Relaxed structures: LaAgSeTe

One point defect at a time was put into LaAgSeTe: Ag vacancy; Se interstitial. The perfect cell has 32 atoms. Its lattice was held, and the atoms relaxed.

LaAgSeTe (R-3m), relaxed in r2SCAN+D4:
{"group": "R-3m", "cell": {"a": 4.785, "c": 35.544}, "sites": [["Ag", "6c", 0, 0, 0.1946], ["La", "6c", 0, 0, 0.3898], ["Se", "6c", 0, 0, 0.3029], ["Te", "6c", 0, 0, 0.1136]]}

A neutral Ag vacancy in LaAgSeTe (R-3m), 32-atom cell, relaxed in r2SCAN:
{"group": "R3m", "cell": {"a": 9.61, "c": 35.72}, "sites": [["Ag", "3a", 0, 0, 0.8027], ["Ag", "9b", 0.0071, 0.5036, 0.8059], ["Ag", "9b", 0.0074, 0.5037, 0.1965], ["La", "3a", 0, 0, 0.3893], ["La", "3a", 0, 0, 0.6089], ["La", "9b", 0.1669, 0.3338, 0.9428], ["La", "9b", 0.1677, 0.3354, 0.7229], ["Se", "3a", 0, 0, 0.3021], ["Se", "3a", 0, 0, 0.6974], ["Se", "9b", 0.1673, 0.3346, 0.0302], ["Se", "9b", 0.1675, 0.335, 0.636], ["Te", "3a", 0, 0, 0.1145], ["Te", "3a", 0, 0, 0.8842], ["Te", "9b", 0.0018, 0.5009, 0.1145], ["Te", "9b", 0.1674, 0.3347, 0.2193]]}

A neutral Ag vacancy in LaAgSeTe (R-3m), 32-atom cell, relaxed in PBEsol:
{"group": "R3m", "cell": {"a": 9.477, "c": 34.801}, "sites": [["Ag", "3a", 0, 0, 0.7985], ["Ag", "9b", 0.006, 0.503, 0.803], ["Ag", "9b", 0.0068, 0.5034, 0.2008], ["La", "3a", 0, 0, 0.3902], ["La", "3a", 0, 0, 0.6077], ["La", "9b", 0.1667, 0.3335, 0.9421], ["La", "9b", 0.1676, 0.3353, 0.724], ["Se", "3a", 0, 0, 0.3024], ["Se", "3a", 0, 0, 0.6972], ["Se", "9b", 0.167, 0.334, 0.6362], ["Se", "9b", 0.1671, 0.3342, 0.03], ["Te", "3a", 0, 0, 0.1148], ["Te", "3a", 0, 0, 0.8827], ["Te", "9b", 0.0024, 0.5012, 0.1158], ["Te", "9b", 0.0034, 0.5017, 0.8847]]}

A neutral Ag vacancy in LaAgSeTe (R-3m), 32-atom cell, relaxed in r2SCAN+D4:
{"group": "R3m", "cell": {"a": 9.569, "c": 35.544}, "sites": [["Ag", "3a", 0, 0, 0.8026], ["Ag", "9b", 0.0067, 0.5033, 0.8057], ["Ag", "9b", 0.0073, 0.5037, 0.1967], ["La", "3a", 0, 0, 0.3895], ["La", "3a", 0, 0, 0.6086], ["La", "9b", 0.1669, 0.3338, 0.9426], ["La", "9b", 0.1677, 0.3354, 0.7231], ["Se", "3a", 0, 0, 0.3022], ["Se", "3a", 0, 0, 0.6974], ["Se", "9b", 0.1672, 0.3344, 0.0301], ["Se", "9b", 0.1674, 0.3347, 0.6361], ["Te", "3a", 0, 0, 0.1148], ["Te", "3a", 0, 0, 0.8842], ["Te", "9b", 0.0002, 0.5001, 0.8858], ["Te", "9b", 0.0018, 0.5009, 0.1145]]}

A neutral Se interstitial in LaAgSeTe (R-3m), 32-atom cell, relaxed in r2SCAN:
33
Lattice="4.8049 8.3223 0 9.6098 0 0 -4.8049 2.7741 -11.9066" pbc="T T T"
Se -2.381 3.966 -10.949
Se 4.792 8.282 -10.882
Se 2.657 4.25 -10.77
Se -0.105 8.176 -10.827
La 0.053 5.37 -10.083
La 7.193 9.761 -10.077
La 2.346 9.557 -9.993
La 5.173 5.632 -9.644
Te 0.079 2.667 -7.956
Te 4.714 2.7 -7.98
Te 2.327 6.743 -7.98
Se 7.685 5.554 -7.815
Te 6.646 7.88 -7.438
Ag 2.394 4.058 -6.875
Ag 3.912 8.647 -6.657
Ag 7.176 3.074 -6.642
Ag 10.51 8.761 -6.648
Ag -0.018 2.703 -4.985
Ag 4.733 2.721 -5.023
Ag 2.352 6.762 -5.026
Ag 7.195 6.939 -4.657
Te 2.375 4.067 -4.054
Te 7.177 4.129 -4.028
Te 4.699 8.27 -3.951
Te 9.62 8.259 -4.035
La 2.383 1.27 -2.05
La 4.719 5.445 -1.994
La 9.596 5.486 -2.029
La 7.314 1.417 -1.928
Se 4.803 2.657 -1.178
Se 7.137 6.79 -1.159
Se 11.972 6.936 -1.161
Se 9.734 2.774 -1.064

A neutral Se interstitial in LaAgSeTe (R-3m), 32-atom cell, relaxed in PBEsol:
33
Lattice="4.7385 8.2074 0 9.477 0 0 -4.7385 2.7358 -11.6003" pbc="T T T"
Se -2.35 3.914 -10.674
Se -0.097 8.069 -10.561
Se 4.72 8.173 -10.61
Se 2.64 4.205 -10.486
La 0.053 5.296 -9.827
La 7.091 9.627 -9.825
La 2.315 9.433 -9.698
La 5.129 5.574 -9.362
Te 4.635 2.659 -7.796
Te 2.3 6.634 -7.801
Te 0.099 2.65 -7.739
Se 7.62 5.447 -7.552
Te 6.55 7.787 -7.209
Ag 2.398 4.019 -6.729
Ag 7.075 2.999 -6.499
Ag 3.858 8.532 -6.526
Ag 10.39 8.645 -6.499
Ag 4.658 2.68 -4.869
Ag 2.318 6.665 -4.877
Ag -0.048 2.648 -4.788
Ag 7.09 6.837 -4.459
Te 2.322 4.003 -3.956
Te 7.059 4.073 -3.93
Te 4.628 8.139 -3.858
Te 9.489 8.147 -3.938
La 2.337 1.257 -2.039
La 4.648 5.37 -1.976
La 9.453 5.406 -2.015
La 7.206 1.404 -1.903
Se 4.724 2.617 -1.165
Se 11.797 6.842 -1.153
Se 7.036 6.705 -1.133
Se 9.594 2.736 -1.003

A neutral Se interstitial in LaAgSeTe (R-3m), 32-atom cell, relaxed in r2SCAN+D4:
33
Lattice="4.7845 8.287 0 9.569 0 0 -4.7845 2.7623 -11.8479" pbc="T T T"
Se -2.371 3.952 -10.892
Se -0.109 8.14 -10.773
Se 4.771 8.248 -10.829
Se 2.657 4.242 -10.72
La 0.057 5.344 -10.029
La 7.161 9.727 -10.03
La 2.333 9.517 -9.935
La 5.162 5.616 -9.581
Te 0.08 2.66 -7.918
Te 4.691 2.693 -7.945
Te 2.32 6.71 -7.945
Se 7.679 5.538 -7.744
Te 6.623 7.86 -7.397
Ag 2.385 4.043 -6.841
Ag 7.143 3.052 -6.614
Ag 3.89 8.614 -6.627
Ag 10.448 8.713 -6.629
Ag -0.019 2.689 -4.954
Ag 4.706 2.708 -4.998
Ag 2.34 6.728 -5.001
Ag 7.168 6.901 -4.635
Te 2.361 4.046 -4.032
Te 7.141 4.109 -4.009
Te 9.58 8.224 -4.017
Te 4.68 8.228 -3.934
La 2.371 1.262 -2.048
La 4.696 5.42 -1.992
La 9.552 5.463 -2.029
La 7.285 1.414 -1.927
Se 4.781 2.641 -1.172
Se 11.918 6.909 -1.16
Se 9.696 2.764 -1.055
Se 7.104 6.761 -1.149
